Relaxed structures: GaAl4P5

One point defect at a time was put into GaAl4P5: Al vacancy; P vacancy (next to 4 Al). The perfect cell has 30 atoms. Its lattice was held, and the atoms relaxed.

A neutral Al vacancy in GaAl4P5 (I-4), 30-atom cell, spin-polarized, relaxed in PBE (VASP):
29
Lattice="-8.7055 0 0 0 -8.7055 0 4.3528 -4.3528 8.2588" pbc="T T T"
Al -6.938 -5.23 0.004
Al -5.212 -1.713 0.001
P -4.345 -8.685 1.368
P -7.833 -6.962 1.379
P -2.616 -5.24 1.371
P -6.091 -3.468 1.378
P -0.877 -1.757 1.381
Al -2.619 -9.562 2.735
Al -6.078 -7.82 2.735
Al -0.884 -6.111 2.739
Ga -4.345 -4.366 2.74
Al 0.871 -2.611 2.754
P 1.755 -9.572 4.118
P -1.742 -7.844 4.134
P -5.231 -6.087 4.141
P -0.009 -4.359 4.119
P -3.481 -2.606 4.135
Al -5.238 -10.449 5.523
Ga 0.013 -8.722 5.522
Al -3.483 -6.965 5.506
Al 1.725 -5.211 5.521
Al -1.726 -3.48 5.517
P 2.59 -12.181 6.888
P -0.857 -10.456 6.889
P -4.341 -8.709 6.882
P 0.871 -6.963 6.883
P -2.616 -5.223 6.876
Ga 4.325 -13.05 8.257
Al 2.602 -7.86 8.255

A neutral P vacancy (next to 4 Al) in GaAl4P5 (I-4), 30-atom cell, spin-polarized, relaxed in PBE (VASP):
{"group": "I-4", "cell": {"a": 8.706, "c": 16.518}, "sites": [["Al", "8g", 0.0864, 0.6719, 0.8336], ["Al", "8g", 0.0948, 0.7041, 0.1677], ["Al", "8g", 0.1023, 0.7018, 0.4983], ["Ga", "2a", 0, 0, 0], ["Ga", "4e", 0, 0, 0.331], ["P", "4f", 0, 0.5, 0.0846], ["P", "8g", 0.0959, 0.2011, 0.5842], ["P", "8g", 0.1005, 0.2019, 0.9163], ["P", "8g", 0.1172, 0.196, 0.2477]]}
